Relaxed structures: K3NbO8

In K3NbO8, one K atom in 12 (8-fold site) was replaced by Na or Rb. All runs used one cell of 48 atoms, in which the atoms and the lattice relaxed.

Na substituting for K (8-fold site) in K3NbO8 (I-42m), 1 in 12, relaxed in r2SCAN (VASP):
{"group": "I-4m2", "cell": {"a": 9.597, "c": 15.351}, "sites": [["K", "2a", 0, 0, 0], ["K", "2c", 0, 0.5, 0.25], ["K", "2d", 0, 0.5, 0.75], ["K", "16j", 0.249, 0.25, 0.6245], ["Na", "2b", 0, 0, 0.5], ["Nb", "4e", 0, 0, 0.2537], ["Nb", "4f", 0, 0.5, 0.0008], ["O", "8i", 0, 0.1376, 0.3516], ["O", "8i", 0, 0.1397, 0.8434], ["O", "8i", 0, 0.2137, 0.2663], ["O", "8i", 0, 0.2137, 0.7575], ["O", "8i", 0, 0.2846, 0.5102], ["O", "8i", 0, 0.2863, 0.0109], ["O", "8i", 0, 0.359, 0.0972], ["O", "8i", 0, 0.3599, 0.5957]]}

Na substituting for K (8-fold site) in K3NbO8 (I-42m), 1 in 12, relaxed in PBEsol (Quantum ESPRESSO):
{"group": "I-4m2", "cell": {"a": 9.544, "c": 15.381}, "sites": [["K", "2a", 0, 0, 0], ["K", "2c", 0, 0.5, 0.25], ["K", "2d", 0, 0.5, 0.75], ["K", "16j", 0.2491, 0.2497, 0.6247], ["Na", "2b", 0, 0, 0.5], ["Nb", "4e", 0, 0, 0.2531], ["Nb", "4f", 0, 0.5, 0.0008], ["O", "8i", 0, 0.1388, 0.3504], ["O", "8i", 0, 0.1407, 0.8435], ["O", "8i", 0, 0.2141, 0.2657], ["O", "8i", 0, 0.2141, 0.7583], ["O", "8i", 0, 0.2844, 0.5104], ["O", "8i", 0, 0.2859, 0.0114], ["O", "8i", 0, 0.3584, 0.0969], ["O", "8i", 0, 0.3589, 0.5954]]}

Rb substituting for K (8-fold site) in K3NbO8 (I-42m), 1 in 12, relaxed in PBEsol (Quantum ESPRESSO):
{"group": "I-4m2", "cell": {"a": 9.62, "c": 15.564}, "sites": [["K", "2a", 0, 0, 0], ["K", "2c", 0, 0.5, 0.25], ["K", "2d", 0, 0.5, 0.75], ["K", "16j", 0.2493, 0.2498, 0.1252], ["Nb", "4e", 0, 0, 0.2479], ["Nb", "4f", 0, 0.5, 0.5007], ["O", "8i", 0, 0.1408, 0.8471], ["O", "8i", 0, 0.142, 0.3425], ["O", "8i", 0, 0.2127, 0.7626], ["O", "8i", 0, 0.2128, 0.2576], ["O", "8i", 0, 0.2872, 0.0103], ["O", "8i", 0, 0.2882, 0.5113], ["O", "8i", 0, 0.3595, 0.596], ["O", "8i", 0, 0.3598, 0.0946], ["Rb", "2b", 0, 0, 0.5]]}
